Relaxed structures: Ga2AlInSb4

A uniaxial stress strained Ga2AlInSb4 along [010]. Positive strain is tensile. Indices refer to the conventional cell of the ordered crystal (Pmm2). On the tetragonal axes of the simpler crystal in which In and Al aren't told apart, [010] is of the type <100>. The atoms and the rest of the lattice relaxed, so that the only stress is the imposed one.

Ga2AlInSb4 (Pmm2), relaxed in PBE (VASP):
{"group": "Pmm2", "cell": {"a": 4.471, "b": 18.075, "c": 6.282}, "sites": [["Al", "2h", 0.5, 0.3792, 0.497], ["Ga", "1a", 0, 0, 0.0021], ["Ga", "1b", 0, 0.5, 0.9958], ["Ga", "2g", 0, 0.2559, 0.9988], ["In", "2h", 0.5, 0.1295, 0.4998], ["Sb", "1c", 0.5, 0, 0.2422], ["Sb", "1d", 0.5, 0.5, 0.2438], ["Sb", "2g", 0, 0.1276, 0.7764], ["Sb", "2g", 0, 0.3775, 0.7437], ["Sb", "2h", 0.5, 0.259, 0.2423]]}

Ga2AlInSb4 (Pmm2), +1.5% uniaxial strain along [010], relaxed in PBE (VASP):
{"group": "Pmm2", "cell": {"a": 4.47, "b": 18.346, "c": 6.236}, "sites": [["Al", "2h", 0.5, 0.3792, 0.4959], ["Ga", "1a", 0, 0, 0.0011], ["Ga", "1b", 0, 0.5, 0.9948], ["Ga", "2g", 0, 0.256, 0.9977], ["In", "2h", 0.5, 0.1296, 0.4985], ["Sb", "1c", 0.5, 0, 0.2435], ["Sb", "1d", 0.5, 0.5, 0.2448], ["Sb", "2g", 0, 0.1276, 0.7778], ["Sb", "2g", 0, 0.3776, 0.7446], ["Sb", "2h", 0.5, 0.2591, 0.2434]]}

Ga2AlInSb4 (Pmm2), +3% uniaxial strain along [010], relaxed in PBE (VASP):
{"group": "Pmm2", "cell": {"a": 4.473, "b": 18.617, "c": 6.183}, "sites": [["Al", "2h", 0.5, 0.3793, 0.4944], ["Ga", "1a", 0, 0, 0.0008], ["Ga", "1b", 0, 0.5, 0.9933], ["Ga", "2g", 0, 0.256, 0.9967], ["In", "2h", 0.5, 0.1296, 0.4978], ["Sb", "1c", 0.5, 0, 0.2451], ["Sb", "1d", 0.5, 0.5, 0.2454], ["Sb", "2g", 0, 0.1277, 0.7792], ["Sb", "2g", 0, 0.3777, 0.7451], ["Sb", "2h", 0.5, 0.259, 0.2445]]}

Ga2AlInSb4 (Pmm2), +4.5% uniaxial strain along [010], relaxed in PBE (VASP):
{"group": "Pmm2", "cell": {"a": 4.481, "b": 18.889, "c": 6.121}, "sites": [["Al", "2h", 0.5, 0.3794, 0.4929], ["Ga", "1a", 0, 0, 0.0011], ["Ga", "1b", 0, 0.5, 0.9919], ["Ga", "2g", 0, 0.2559, 0.9957], ["In", "2h", 0.5, 0.1297, 0.4975], ["Sb", "1c", 0.5, 0, 0.2467], ["Sb", "1d", 0.5, 0.5, 0.2458], ["Sb", "2g", 0, 0.1278, 0.7803], ["Sb", "2g", 0, 0.3777, 0.7454], ["Sb", "2h", 0.5, 0.259, 0.2453]]}

Ga2AlInSb4 (Pmm2), +4.5% uniaxial strain along [010], other dimensions held, relaxed in PBE (VASP):
{"group": "Pmm2", "cell": {"a": 4.471, "b": 18.889, "c": 6.282}, "sites": [["Al", "2h", 0.5, 0.3793, 0.4935], ["Ga", "1a", 0, 0, 0.9999], ["Ga", "1b", 0, 0.5, 0.9929], ["Ga", "2g", 0, 0.2561, 0.996], ["In", "2h", 0.5, 0.1296, 0.4967], ["Sb", "1c", 0.5, 0, 0.246], ["Sb", "1d", 0.5, 0.5, 0.2467], ["Sb", "2g", 0, 0.1278, 0.7796], ["Sb", "2g", 0, 0.3777, 0.7457], ["Sb", "2h", 0.5, 0.2591, 0.2456]]}
